Relaxed structures: GeO2

One point defect at a time was put into GeO2: O vacancy; Ge vacancy. The perfect cell has 24 atoms. Its lattice was held, and the atoms relaxed.

A neutral O vacancy in GeO2 (P42/mnm), 24-atom cell, relaxed in r2SCAN (VASP):
{"group": "Imm2", "cell": {"a": 6.242, "b": 11.513, "c": 6.242}, "sites": [["Ge", "2a", 0, 0, 0.0086], ["Ge", "2b", 0, 0.5, 0.9982], ["Ge", "4d", 0, 0.1186, 0.5132], ["Ge", "4d", 0, 0.2503, 0.0025], ["Ge", "4d", 0, 0.374, 0.4961], ["O", "2a", 0, 0, 0.2991], ["O", "2b", 0, 0.5, 0.3049], ["O", "2b", 0, 0.5, 0.6921], ["O", "4d", 0, 0.2458, 0.3082], ["O", "4d", 0, 0.2526, 0.6961], ["O", "8e", 0.1934, 0.1241, 0.9888], ["O", "8e", 0.1935, 0.376, 0.0042]]}

A neutral O vacancy in GeO2 (P42/mnm), 24-atom cell, relaxed in PBE (Quantum ESPRESSO):
{"group": "Imm2", "cell": {"a": 6.318, "b": 11.575, "c": 6.318}, "sites": [["Ge", "2a", 0, 0, 0.0148], ["Ge", "2b", 0, 0.5, 0.9982], ["Ge", "4d", 0, 0.1195, 0.5136], ["Ge", "4d", 0, 0.2504, 0.0024], ["Ge", "4d", 0, 0.3743, 0.4957], ["O", "2a", 0, 0, 0.3007], ["O", "2b", 0, 0.5, 0.3059], ["O", "2b", 0, 0.5, 0.6907], ["O", "4d", 0, 0.246, 0.3091], ["O", "4d", 0, 0.2534, 0.695], ["O", "8e", 0.1918, 0.1238, 0.987], ["O", "8e", 0.1922, 0.376, 0.0044]]}

A neutral Ge vacancy in GeO2 (P42/mnm), 24-atom cell, spin-polarized, relaxed in r2SCAN (VASP):
{"group": "Immm", "cell": {"a": 6.242, "b": 6.242, "c": 11.513}, "sites": [["Ge", "2b", 0, 0.5, 0.5], ["Ge", "4i", 0, 0, 0.1248], ["Ge", "4i", 0, 0, 0.3751], ["Ge", "4j", 0, 0.5, 0.248], ["O", "4e", 0.1938, 0, 0], ["O", "4f", 0.1847, 0, 0.5], ["O", "8l", 0, 0.2971, 0.1305], ["O", "8l", 0, 0.3073, 0.3746], ["O", "8m", 0.1969, 0, 0.2527]]}

A neutral Ge vacancy in GeO2 (P42/mnm), 24-atom cell, spin-polarized, relaxed in PBE (Quantum ESPRESSO):
{"group": "Immm", "cell": {"a": 6.318, "b": 6.318, "c": 11.575}, "sites": [["Ge", "2b", 0, 0.5, 0.5], ["Ge", "4i", 0, 0, 0.1243], ["Ge", "4i", 0, 0, 0.375], ["Ge", "4j", 0, 0.5, 0.2449], ["O", "4e", 0.1935, 0, 0], ["O", "4f", 0.1865, 0, 0.5], ["O", "8l", 0, 0.2956, 0.132], ["O", "8l", 0, 0.3078, 0.3749], ["O", "8m", 0.1955, 0, 0.2523]]}
